Orthorhombic Ba5S4Te from first principles

Ba5S4Te was built from Ba5Se4Te (Immm) by replacing Se by S.

How was it computed?
Structure relaxed by HSE06 in the program VASP. Relaxed separately: r2SCAN (VASP), the machine-learned potential MACE-MPA-0 and PBEsol (GPAW).

Computing times, on virtual CPUs of a shared Intel Xeon server
Method | k-points | One run
HSE06 (VASP) | 3×3×3 | not given
PBEsol (GPAW) | 5×5×5 | 6.5 min on 8 CPUs
r2SCAN (VASP) | 5×5×5 | not given
HLE17 (VASP) | 5×5×5 | not given
B1WC (VASP) | 3×3×3 | not given
MACE-MPA-0 | n/a | under 1 s on 1 CPU
One run is the wall time to compute the 10-atom cell from scratch, at fixed geometry with those k-points, plus any analysis of its bands, orbitals and charges, which differs between methods. Semilocal runs correct the energies, forces and stresses of HSE06 (VASP) for a coarse k-mesh, and a single run's time leaves them out.

Spin-orbit coupling is left out of the properties listed below, though the crystal holds Te. The formation energy's elemental references include the S8 molecule. The HSE06 k-mesh is coarse, which can put its gap about 0.1 eV off.

Where are the atoms?
The crystal is orthorhombic (Immm). Its primitive cell in POSCAR format:
Ba5S4Te
1.0
-4.5984 0 0
0 6.5804 0
2.2992 -3.2902 -11.5604
S Te Ba
4 1 5
Direct
0.3979 0.8979 0.7957
0.6021 0.1021 0.2043
0.2041 0.7041 0.4082
0.7959 0.2959 0.5918
0 0.5 0
0 0 0
0.8018 0.8018 0.6037
0.1982 0.1982 0.3963
0.6103 0.6103 0.2206
0.3897 0.3897 0.7794

What is known of its stability?
At 0 K, MACE-MPA-0 finds no imaginary vibration in a supercell of 40 atoms.

What does the calculation predict?
Property | Method and value
Band gap (eV) | HSE06 gives 2.57, r2SCAN gives 2.13, PBEsol gives 1.56
Formation energy (eV/atom) | HSE06 gives −2.213, r2SCAN gives −2.335, MACE-MPA-0 gives −1.997, PBEsol gives −2.025
Volume per atom (Å³) | HSE06 gives 34.98, r2SCAN gives 35.27, MACE-MPA-0 gives 35.80, PBEsol gives 34.00
Bulk modulus (GPa) | MACE-MPA-0 gives 41

In HSE06 the gap is indirect; the valence edge is mainly Te p.